Relaxed structures: CdHgZn2S4

A uniaxial stress strained CdHgZn2S4 along [001]. Positive strain is tensile. The atoms and the rest of the lattice relaxed, so that the only stress is the imposed one.

CdHgZn2S4 (I-42m), -2% uniaxial strain along [001], relaxed in HSE06 (VASP):
{"group": "I-42m", "cell": {"a": 5.678, "c": 11.224}, "sites": [["Cd", "2b", 0, 0, 0.5], ["Hg", "2a", 0, 0, 0], ["S", "8i", 0.2488, 0.2488, 0.6382], ["Zn", "4d", 0, 0.5, 0.25]]}

CdHgZn2S4 (I-42m), -2% uniaxial strain along [001], relaxed in PBEsol (GPAW):
{"group": "I-42m", "cell": {"a": 5.609, "c": 11.135}, "sites": [["Cd", "2b", 0, 0, 0.5], ["Hg", "2a", 0, 0, 0], ["S", "8i", 0.2475, 0.2475, 0.639], ["Zn", "4d", 0, 0.5, 0.25]]}

CdHgZn2S4 (I-42m), -2% uniaxial strain along [001], relaxed in r2SCAN (VASP):
{"group": "I-42m", "cell": {"a": 5.646, "c": 11.235}, "sites": [["Cd", "2b", 0, 0, 0.5], ["Hg", "2a", 0, 0, 0], ["S", "8i", 0.2482, 0.2482, 0.6395], ["Zn", "4d", 0, 0.5, 0.25]]}

CdHgZn2S4 (I-42m), -1% uniaxial strain along [001], relaxed in HSE06 (VASP):
{"group": "I-42m", "cell": {"a": 5.655, "c": 11.338}, "sites": [["Cd", "2b", 0, 0, 0.5], ["Hg", "2a", 0, 0, 0], ["S", "8i", 0.2488, 0.2488, 0.6381], ["Zn", "4d", 0, 0.5, 0.25]]}

CdHgZn2S4 (I-42m), -1% uniaxial strain along [001], relaxed in PBEsol (GPAW):
{"group": "I-42m", "cell": {"a": 5.586, "c": 11.248}, "sites": [["Cd", "2b", 0, 0, 0.5], ["Hg", "2a", 0, 0, 0], ["S", "8i", 0.2475, 0.2475, 0.6389], ["Zn", "4d", 0, 0.5, 0.25]]}

CdHgZn2S4 (I-42m), -1% uniaxial strain along [001], relaxed in r2SCAN (VASP):
{"group": "I-42m", "cell": {"a": 5.622, "c": 11.349}, "sites": [["Cd", "2b", 0, 0, 0.5], ["Hg", "2a", 0, 0, 0], ["S", "8i", 0.2482, 0.2482, 0.6393], ["Zn", "4d", 0, 0.5, 0.25]]}

CdHgZn2S4 (I-42m), +1% uniaxial strain along [001], relaxed in HSE06 (VASP):
{"group": "I-42m", "cell": {"a": 5.609, "c": 11.567}, "sites": [["Cd", "2b", 0, 0, 0.5], ["Hg", "2a", 0, 0, 0], ["S", "8i", 0.2487, 0.2487, 0.6378], ["Zn", "4d", 0, 0.5, 0.25]]}

CdHgZn2S4 (I-42m), +1% uniaxial strain along [001], relaxed in PBEsol (GPAW):
{"group": "I-42m", "cell": {"a": 5.539, "c": 11.476}, "sites": [["Cd", "2b", 0, 0, 0.5], ["Hg", "2a", 0, 0, 0], ["S", "8i", 0.2474, 0.2474, 0.6387], ["Zn", "4d", 0, 0.5, 0.25]]}

CdHgZn2S4 (I-42m), +1% uniaxial strain along [001], relaxed in r2SCAN (VASP):
{"group": "I-42m", "cell": {"a": 5.575, "c": 11.579}, "sites": [["Cd", "2b", 0, 0, 0.5], ["Hg", "2a", 0, 0, 0], ["S", "8i", 0.2481, 0.2481, 0.6391], ["Zn", "4d", 0, 0.5, 0.25]]}

CdHgZn2S4 (I-42m), +2% uniaxial strain along [001], relaxed in HSE06 (VASP):
{"group": "I-42m", "cell": {"a": 5.587, "c": 11.682}, "sites": [["Cd", "2b", 0, 0, 0.5], ["Hg", "2a", 0, 0, 0], ["S", "8i", 0.2487, 0.2487, 0.6377], ["Zn", "4d", 0, 0.5, 0.25]]}

CdHgZn2S4 (I-42m), +2% uniaxial strain along [001], relaxed in PBEsol (GPAW):
{"group": "I-42m", "cell": {"a": 5.516, "c": 11.589}, "sites": [["Cd", "2b", 0, 0, 0.5], ["Hg", "2a", 0, 0, 0], ["S", "8i", 0.2474, 0.2474, 0.6386], ["Zn", "4d", 0, 0.5, 0.25]]}

CdHgZn2S4 (I-42m), +2% uniaxial strain along [001], relaxed in r2SCAN (VASP):
{"group": "I-42m", "cell": {"a": 5.553, "c": 11.693}, "sites": [["Cd", "2b", 0, 0, 0.5], ["Hg", "2a", 0, 0, 0], ["S", "8i", 0.2481, 0.2481, 0.639], ["Zn", "4d", 0, 0.5, 0.25]]}

CdHgZn2S4 (I-42m), +2% uniaxial strain along [001], other dimensions held, relaxed in HSE06 (VASP):
{"group": "I-42m", "cell": {"a": 5.631, "c": 11.682}, "sites": [["Cd", "2b", 0, 0, 0.5], ["Hg", "2a", 0, 0, 0], ["S", "8i", 0.2488, 0.2488, 0.6377], ["Zn", "4d", 0, 0.5, 0.25]]}

CdHgZn2S4 (I-42m), +2% uniaxial strain along [001], other dimensions held, relaxed in PBEsol (GPAW):
{"group": "I-42m", "cell": {"a": 5.564, "c": 11.589}, "sites": [["Cd", "2b", 0, 0, 0.5], ["Hg", "2a", 0, 0, 0], ["S", "8i", 0.2475, 0.2475, 0.6385], ["Zn", "4d", 0, 0.5, 0.25]]}

CdHgZn2S4 (I-42m), +2% uniaxial strain along [001], other dimensions held, relaxed in r2SCAN (VASP):
{"group": "I-42m", "cell": {"a": 5.599, "c": 11.693}, "sites": [["Cd", "2b", 0, 0, 0.5], ["Hg", "2a", 0, 0, 0], ["S", "8i", 0.2481, 0.2481, 0.639], ["Zn", "4d", 0, 0.5, 0.25]]}
